Crystal record: Ba2Ga3Al4Ge (P-4m2)

The starting structure is a calculated one from the Alexandria database (agm004511050).

Method
We optimised the atoms and lattice with plane-wave r2SCAN in our DFT code, keeping the symmetry. For comparison we relaxed it with the hybrid HSE06 (our DFT code), PBEsol (our DFT code) and the machine-learned potential PET-MAD-S 1.6.

Computing times, on virtual CPUs of a shared AMD EPYC server
Method | k-points | One run
r2SCAN (our DFT code) | 8×8×3 | 62 s on 1 CPU
r2SCAN (GPAW) | 8×8×3 | not given
PBEsol (our DFT code) | 8×8×3 | 34 s on 1 CPU
rMS-RPBEl (VASP) | 8×8×3 | not given
r2SCAN+SOC (our DFT code) | 8×8×3 | 80 s on 2 CPUs
HSE03 (our DFT code) | 8×8×3 | 64 s on 6 CPUs
HSE06 (our DFT code) | 8×8×3 | 90 s on 6 CPUs
PET-MAD-S 1.6 | n/a | under 1 s on 1 CPU
One run is the wall time to compute the 10-atom cell from scratch, at fixed geometry with those k-points, plus any analysis of its bands, orbitals and charges, which differs between methods.

HSE06 tends to make a metal's bands too wide and its moments too large, so a GGA is often nearer to measurement. The density of states is a broadened average over interpolated bands, and can be 20% or more from the value at the Fermi level itself.

Structure
Tetragonal, P-4m2 (No. 115), with a = 4.597 Å, c = 10.767 Å
Al 1c (1/2, 1/2, 1/2), 1d (0, 0, 1/2), 2g (1/2, 0, 0.1237)
Ga 1a (0, 0, 0), 2g (1/2, 0, 0.3691)
Ge 1b (1/2, 1/2, 0)
Ba 2g (0, 1/2, 0.2469)

Properties
Property | Method and value
Formation energy (eV/atom) | r2SCAN gives −0.417, HSE06 gives −0.402, PBEsol gives −0.398, PET-MAD-S 1.6 gives −0.421
Volume per atom (Å³) | r2SCAN gives 22.76, HSE06 gives 22.78, PBEsol gives 22.10, PET-MAD-S 1.6 gives 22.75
Bulk modulus (GPa) | PBEsol gives 57, PET-MAD-S 1.6 gives 52
Density of states at E_F (states/eV per atom) | r2SCAN gives 0.20, HSE06 gives 0.17, PBEsol gives 0.22
Shear modulus (GPa) | PBEsol gives 41, PET-MAD-S 1.6 gives 33
Debye temperature from elasticity (K) | PBEsol gives 336, PET-MAD-S 1.6 gives 304
Highest phonon at Γ (cm⁻¹) | HSE06 gives 301, PBEsol gives 291, PET-MAD-S 1.6 gives 282

It has no band gap in r2SCAN. It has none in HSE03 or HSE06 either.

Stability
At 0 K, PBEsol finds no imaginary vibration at the zone centre.